Relaxed structures: In3Al

In In3Al, every In atom was replaced by Ga, Cd, Sn or Tl. Each began in the structure of In3Al, and the atoms and the lattice relaxed within its symmetry.

In3Al (P4/mmm), unstable to distortion according to a learned potential, relaxed in PBE (VASP):
{"group": "P4/mmm", "cell": {"a": 3.316, "c": 9.044}, "sites": [["Al", "1a", 0, 0, 0], ["In", "1b", 0, 0, 0.5], ["In", "2h", 0.5, 0.5, 0.2269]]}

Ga3Al (P4/mmm), relaxed in PBE (VASP):
{"group": "P4/mmm", "cell": {"a": 2.985, "c": 8.126}, "sites": [["Al", "1a", 0, 0, 0], ["Ga", "1b", 0, 0, 0.5], ["Ga", "2h", 0.5, 0.5, 0.2413]]}

Tl3Al (P4/mmm), relaxed in PBE (VASP):
{"group": "P4/mmm", "cell": {"a": 3.654, "c": 8.417}, "sites": [["Al", "1a", 0, 0, 0], ["Tl", "1b", 0, 0, 0.5], ["Tl", "2h", 0.5, 0.5, 0.2136]]}

Sn3Al (P4/mmm), held on the lattice of In3Al, relaxed in PBE (VASP):
{"group": "P4/mmm", "cell": {"a": 3.317, "c": 9.042}, "sites": [["Al", "1a", 0, 0, 0], ["Sn", "1b", 0, 0, 0.5], ["Sn", "2h", 0.5, 0.5, 0.2186]]}
